Crystal record: Zn6S3Se2Te (R3m)

The starting structure is that of ZnS (R3m), with 1/3 of the S replaced by Se and 1/6 of the S replaced by Te in one ordered arrangement.

How was it computed?
r2SCAN: meta-GGA DFT (our DFT code), gave the structure
HSE06: hybrid DFT (VASP), at the r2SCAN geometry

Computing times, on virtual CPUs of a shared AMD EPYC server
Method | k-points | One run
r2SCAN (our DFT code) | 8×8×8 | 2.6 min on 2 CPUs
SCAN+rVV10 (VASP) | 8×8×8 | not given
HSE06 (VASP) | 4×4×4 | not given
PBE0-1/3 (our DFT code) | 4×4×4 | 98 s on 4 CPUs
One run is the wall time to compute the 12-atom cell from scratch, at fixed geometry with those k-points, plus any analysis of its bands, orbitals and charges, which differs between methods.

Spin-orbit coupling is left out of the properties listed below, though the crystal holds Te. The formation energy's elemental references include the S8 molecule. For the thermal conductivity, force constants were fitted to randomly displaced supercells, with k-meshes of their own, for the phonons' Boltzmann equation with three-phonon, four-phonon and isotope scattering. The crystal is perfect, ordered and at its 0 K volume, and conduction and scattering by electrons are left out. With r2SCAN or PBEsol, half of about 90 measured crystals came within a fifth and nine in ten within a factor of 2, not counting the softest and most anharmonic, for which no value is given. A random alloy can conduct several times less than an ordered one, and tens of times less if its masses differ widely. A learned potential lacks long-range dipole forces, and is typically 10 to 25% from DFT.

Where are the atoms?
The crystal is trigonal (R3m). Its primitive cell in POSCAR format:
Zn6S3Se2Te
1.0
-3.962 0 0
1.981 -3.4312 0
1.981 1.1437 19.4541
S Zn Se Te
3 6 2 1
Direct
0.9166 0.9583 0.8749
0.5867 0.7934 0.3801
0.3545 0.6772 0.0317
0.8959 0.4479 0.3438
0.6667 0.8333 0.5
0.2261 0.613 0.8391
0.4338 0.7169 0.1506
0.9969 0.9985 0.9954
0.4464 0.2232 0.6695
0.1419 0.571 0.7129
0.3624 0.1812 0.5437
0.8054 0.4027 0.2081

What does the calculation predict?
Method | Band gap (eV) | Formation energy (eV/atom) | Volume per atom (Å³) | Mean lattice thermal conductivity at 300 K (W/(m K))
r2SCAN | 0.78 | −0.831 | 22.04 | 10.40
HSE06 | 1.27 | n/a | n/a | n/a

In r2SCAN the gap is direct; the valence edge is mainly Te p; the conduction edge is mainly Zn s and S s. PBE0-1/3 typically makes a semiconductor's gap 1.1 eV too wide. The hybrid PBE0-1/3 in our DFT code disagrees on the band gap, giving 2.48 eV. PBEsol in our DFT code disagrees on the band gap, giving 0.25 eV.

What is known of its stability?
At 0 K, r2SCAN finds no imaginary vibration at the zone centre.